Relaxed structures: Cs2SnCl6

In Cs2SnCl6, every Cl atom was replaced by Br or I. Each began in the structure of Cs2SnCl6, and the atoms and the lattice relaxed within its symmetry.

Cs2SnCl6 (Fm-3m), unstable to distortion according to a learned potential, relaxed in PBEsol+D3 (SIESTA):
{"group": "Fm-3m", "cell": {"a": 10.1}, "sites": [["Cl", "24e", 0, 0, 0.2449], ["Cs", "8c", 0.25, 0.25, 0.25], ["Sn", "4a", 0, 0, 0]]}

Cs2SnBr6 (Fm-3m), relaxed in SCAN (VASP):
{"group": "Fm-3m", "cell": {"a": 10.921}, "sites": [["Br", "24e", 0, 0, 0.2402], ["Cs", "8c", 0.25, 0.25, 0.25], ["Sn", "4a", 0, 0, 0]]}

Cs2SnBr6 (Fm-3m), relaxed in PBEsol+D3 (SIESTA):
{"group": "Fm-3m", "cell": {"a": 10.589}, "sites": [["Br", "24e", 0, 0, 0.2492], ["Cs", "8c", 0.25, 0.25, 0.25], ["Sn", "4a", 0, 0, 0]]}

Cs2SnI6 (Fm-3m), relaxed in LDA (VASP):
{"group": "Fm-3m", "cell": {"a": 11.299}, "sites": [["Cs", "8c", 0.25, 0.25, 0.25], ["I", "24e", 0, 0, 0.2524], ["Sn", "4a", 0, 0, 0]]}

Cs2SnI6 (Fm-3m), relaxed in SCAN (VASP):
{"group": "Fm-3m", "cell": {"a": 11.777}, "sites": [["Cs", "8c", 0.25, 0.25, 0.25], ["I", "24e", 0, 0, 0.2447], ["Sn", "4a", 0, 0, 0]]}

Cs2SnBr6 (Fm-3m), held on the lattice of Cs2SnCl6, relaxed in r2SCAN (our DFT code):
{"group": "Fm-3m", "cell": {"a": 10.483}, "sites": [["Br", "24e", 0, 0, 0.2487], ["Cs", "8c", 0.25, 0.25, 0.25], ["Sn", "4a", 0, 0, 0]]}

Cs2SnBr6 (Fm-3m), held on the lattice of Cs2SnCl6, relaxed in PBEsol (our DFT code):
{"group": "Fm-3m", "cell": {"a": 10.359}, "sites": [["Br", "24e", 0, 0, 0.2513], ["Cs", "8c", 0.25, 0.25, 0.25], ["Sn", "4a", 0, 0, 0]]}

Cs2SnBr6 (Fm-3m), held on the lattice of Cs2SnCl6, relaxed in LDA (VASP):
{"group": "Fm-3m", "cell": {"a": 10.006}, "sites": [["Br", "24e", 0, 0, 0.257], ["Cs", "8c", 0.25, 0.25, 0.25], ["Sn", "4a", 0, 0, 0]]}

Cs2SnBr6 (Fm-3m), held on the lattice of Cs2SnCl6, relaxed in SCAN (VASP):
{"group": "Fm-3m", "cell": {"a": 10.366}, "sites": [["Br", "24e", 0, 0, 0.2504], ["Cs", "8c", 0.25, 0.25, 0.25], ["Sn", "4a", 0, 0, 0]]}

Cs2SnBr6 (Fm-3m), held on the lattice of Cs2SnCl6, relaxed in PBEsol+D3 (SIESTA):
{"group": "Fm-3m", "cell": {"a": 10.101}, "sites": [["Br", "24e", 0, 0, 0.2574], ["Cs", "8c", 0.25, 0.25, 0.25], ["Sn", "4a", 0, 0, 0]]}
